Computed properties of PuSi (F-43m)

This crystal was built from PuSi (Pnma) by relaxing it anew from the zinc blende structure.

Structure relaxed by PBEsol in our DFT code. Relaxed separately: the hybrid HSE06 (our DFT code).

Computing times, on virtual CPUs of a shared AMD EPYC server
Method | k-points | One run
PBEsol (our DFT code) | 9×9×9 | 22 s on 1 CPU
r2SCAN (VASP) | 9×9×9 | not given
HSE06 (our DFT code) | 7×7×7 | 78 s on 6 CPUs
HISS (our DFT code) | 7×7×7 | 58 s on 12 CPUs
One run is the wall time to compute the 2-atom cell from scratch, at fixed geometry with those k-points, plus any analysis of its bands, orbitals and charges, which differs between methods.

A machine-learned potential finds that this structure, once disturbed, distorts and gains at least 1047 meV per atom. In compounds of U, Np and Pu the orbital moment opposes the spin and is usually the larger, so a spin moment doesn't compare with a measured moment. Several 5f metals to which DFT gives moments, such as δ-Pu and UAl2, really have no magnetic order. Spin-orbit coupling is strong in a 5f shell, and a method leaves it out unless its name or settings say otherwise. Spin-orbit coupling splits 5f bands by about 1 eV, so the gaps, masses and densities of states of a method without it are rough. Energies that count from Pu use its fcc form with parallel spins, and not the stable α phase. PBEsol: Without a Hubbard U, the 5f levels lie too near the Fermi level, and PBEsol's volumes for magnetic 5f compounds are typically 4 to 5% below the measured ones. HSE06: A partly filled 5f shell can settle in one of several states, which need not be the lowest, nor the same in every cell. HSE06 tends to make a metal's bands too wide and its moments too large, so a GGA is often nearer to measurement. The density of states is a broadened average over interpolated bands, and can be 20% or more from the value at the Fermi level itself. Bulk PuSi (zinc blende) was computed with parallel spins. At its relaxed geometry under PBEsol, the lower of two antiparallel starts ends about 100 meV per magnetic atom lower, so the moment, gap and stability given are not the ground state's.

Cubic, F-43m (No. 216), with a = 6.329 Å
Pu 4a (0, 0, 0)
Si 4d (1/4, 1/4, 3/4)

Method | Formation energy (eV/atom) | Spin moment per atom (μB) | Volume per atom (Å³) | Density of states at E_F (states/eV per atom)
PBEsol | 0.716 | 2.52 | 31.69 | 5.60
HSE06 | n/a | 2.23 | 33.48 | 1.62

It has no band gap in PBEsol, and the states at the Fermi level are mainly Pu f. It has none in HSE06 either. GAM in the program VASP disagrees on the volume per atom, giving 36.38 Å³. LDA in the program VASP disagrees on the formation energy, giving 0.906 eV/atom. The machine-learned potential SevenNet-0 has no result, as it shrinks the cell's volume by over 3%, and such a cell with this element isn't given.

At 0 K, PBEsol finds it unstable against strain, though LDA in the program VASP finds no imaginary vibration at the zone centre. In PBEsol another structure, of space group Pnma, lies 1322 meV/atom lower.